Relaxed structures: ScZr2Fe

In ScZr2Fe, one Zr atom in 16 (13-fold site) was replaced by Hf or Ta. All runs used one cell of 32 atoms, in which the atoms and the lattice relaxed.

ScZr2Fe (P4mm), relaxed in HSE06:
{"group": "P4mm", "cell": {"a": 3.185, "c": 7.741}, "sites": [["Fe", "1b", 0.5, 0.5, 0.8028], ["Sc", "1a", 0, 0, 0.9961], ["Zr", "1a", 0, 0, 0.6026], ["Zr", "1b", 0.5, 0.5, 0.323]]}

ScZr2Fe (P4mm), relaxed in HISS:
{"group": "P4mm", "cell": {"a": 3.201, "c": 7.746}, "sites": [["Fe", "1b", 0.5, 0.5, 0.8038], ["Sc", "1a", 0, 0, 0.9955], ["Zr", "1a", 0, 0, 0.6021], ["Zr", "1b", 0.5, 0.5, 0.3231]]}

Hf substituting for Zr (13-fold site) in ScZr2Fe (P4mm), 1 in 16, relaxed in r2SCAN:
{"group": "I4mm", "cell": {"a": 8.985, "c": 15.49}, "sites": [["Fe", "8d", 0, 0.2495, 0.5994], ["Fe", "8d", 0, 0.2504, 0.0995], ["Hf", "2a", 0, 0, 0.6964], ["Sc", "2a", 0, 0, 0.0015], ["Sc", "2a", 0, 0, 0.5009], ["Sc", "4b", 0, 0.5, 0.0012], ["Sc", "8c", 0.2499, 0.2499, 0.0011], ["Zr", "2a", 0, 0, 0.1981], ["Zr", "4b", 0, 0.5, 0.1983], ["Zr", "8c", 0.2492, 0.2492, 0.698], ["Zr", "8d", 0, 0.2481, 0.8389], ["Zr", "8d", 0, 0.2495, 0.3395]]}

Hf substituting for Zr (13-fold site) in ScZr2Fe (P4mm), 1 in 16, relaxed in PBEsol:
{"group": "I4mm", "cell": {"a": 8.887, "c": 15.227}, "sites": [["Fe", "8d", 0, 0.2498, 0.6], ["Fe", "8d", 0, 0.2504, 0.1001], ["Hf", "2a", 0, 0, 0.6968], ["Sc", "2a", 0, 0, 0], ["Sc", "2a", 0, 0, 0.4995], ["Sc", "4b", 0, 0.5, 0.4999], ["Sc", "8c", 0.2499, 0.2499, 0.9998], ["Zr", "2a", 0, 0, 0.1983], ["Zr", "4b", 0, 0.5, 0.1986], ["Zr", "8c", 0.2493, 0.2493, 0.6983], ["Zr", "8d", 0, 0.2482, 0.8395], ["Zr", "8d", 0, 0.2494, 0.3399]]}

Hf substituting for Zr (13-fold site) in ScZr2Fe (P4mm), 1 in 16, relaxed in HSE06:
{"group": "I4mm", "cell": {"a": 9.004, "c": 15.484}, "sites": [["Fe", "8d", 0, 0.2497, 0.5986], ["Fe", "8d", 0, 0.2502, 0.0987], ["Hf", "2a", 0, 0, 0.6977], ["Sc", "2a", 0, 0, 0.0023], ["Sc", "2a", 0, 0, 0.5019], ["Sc", "4b", 0, 0.5, 0.002], ["Sc", "8c", 0.2499, 0.2499, 0.002], ["Zr", "2a", 0, 0, 0.1989], ["Zr", "4b", 0, 0.5, 0.1989], ["Zr", "8c", 0.2493, 0.2493, 0.6988], ["Zr", "8d", 0, 0.2487, 0.8382], ["Zr", "8d", 0, 0.2497, 0.3386]]}

Hf substituting for Zr (13-fold site) in ScZr2Fe (P4mm), 1 in 16, relaxed in HISS:
{"group": "I4mm", "cell": {"a": 9.047, "c": 15.48}, "sites": [["Fe", "8d", 0, 0.2495, 0.5984], ["Fe", "8d", 0, 0.2502, 0.0982], ["Hf", "2a", 0, 0, 0.6983], ["Sc", "2a", 0, 0, 0.0023], ["Sc", "2a", 0, 0, 0.5024], ["Sc", "4b", 0, 0.5, 0.0021], ["Sc", "8c", 0.2499, 0.2499, 0.0022], ["Zr", "2a", 0, 0, 0.1989], ["Zr", "4b", 0, 0.5, 0.1992], ["Zr", "8c", 0.2492, 0.2492, 0.699], ["Zr", "8d", 0, 0.2487, 0.8382], ["Zr", "8d", 0, 0.2497, 0.3384]]}

Ta substituting for Zr (13-fold site) in ScZr2Fe (P4mm), 1 in 16, relaxed in r2SCAN:
{"group": "I4mm", "cell": {"a": 8.957, "c": 15.501}, "sites": [["Fe", "8d", 0, 0.2444, 0.6017], ["Fe", "8d", 0, 0.2516, 0.0995], ["Sc", "2a", 0, 0, 0.0016], ["Sc", "2a", 0, 0, 0.5003], ["Sc", "4b", 0, 0.5, 0.0019], ["Sc", "8c", 0.2494, 0.2494, 0.0008], ["Ta", "2a", 0, 0, 0.6945], ["Zr", "2a", 0, 0, 0.1982], ["Zr", "4b", 0, 0.5, 0.1993], ["Zr", "8c", 0.249, 0.249, 0.6979], ["Zr", "8d", 0, 0.2422, 0.8364], ["Zr", "8d", 0, 0.2491, 0.3401]]}

Ta substituting for Zr (13-fold site) in ScZr2Fe (P4mm), 1 in 16, relaxed in PBEsol:
{"group": "I4mm", "cell": {"a": 8.868, "c": 15.215}, "sites": [["Fe", "8d", 0, 0.2445, 0.6024], ["Fe", "8d", 0, 0.2519, 0.0999], ["Sc", "2a", 0, 0, 0], ["Sc", "2a", 0, 0, 0.4984], ["Sc", "4b", 0, 0.5, 0.0006], ["Sc", "8c", 0.2494, 0.2494, 0.9993], ["Ta", "2a", 0, 0, 0.6946], ["Zr", "2a", 0, 0, 0.1984], ["Zr", "4b", 0, 0.5, 0.1997], ["Zr", "8c", 0.2491, 0.2491, 0.6983], ["Zr", "8d", 0, 0.2422, 0.837], ["Zr", "8d", 0, 0.2487, 0.3406]]}

Ta substituting for Zr (13-fold site) in ScZr2Fe (P4mm), 1 in 16, relaxed in HSE06:
{"group": "I4mm", "cell": {"a": 8.972, "c": 15.497}, "sites": [["Fe", "8d", 0, 0.2454, 0.6004], ["Fe", "8d", 0, 0.2512, 0.099], ["Sc", "2a", 0, 0, 0.0029], ["Sc", "2a", 0, 0, 0.5014], ["Sc", "4b", 0, 0.5, 0.0024], ["Sc", "8c", 0.2497, 0.2497, 0.0018], ["Ta", "2a", 0, 0, 0.6959], ["Zr", "2a", 0, 0, 0.1991], ["Zr", "4b", 0, 0.5, 0.1998], ["Zr", "8c", 0.2492, 0.2492, 0.6984], ["Zr", "8d", 0, 0.2421, 0.8358], ["Zr", "8d", 0, 0.2489, 0.3393]]}

Ta substituting for Zr (13-fold site) in ScZr2Fe (P4mm), 1 in 16, relaxed in HISS:
{"group": "I4mm", "cell": {"a": 9.009, "c": 15.5}, "sites": [["Fe", "8d", 0, 0.2454, 0.6001], ["Fe", "8d", 0, 0.251, 0.0984], ["Sc", "2a", 0, 0, 0.0027], ["Sc", "2a", 0, 0, 0.5026], ["Sc", "4b", 0, 0.5, 0.0025], ["Sc", "8c", 0.2496, 0.2496, 0.002], ["Ta", "2a", 0, 0, 0.6976], ["Zr", "2a", 0, 0, 0.1991], ["Zr", "4b", 0, 0.5, 0.1996], ["Zr", "8c", 0.2489, 0.2489, 0.6987], ["Zr", "8d", 0, 0.2435, 0.8361], ["Zr", "8d", 0, 0.2498, 0.3387]]}
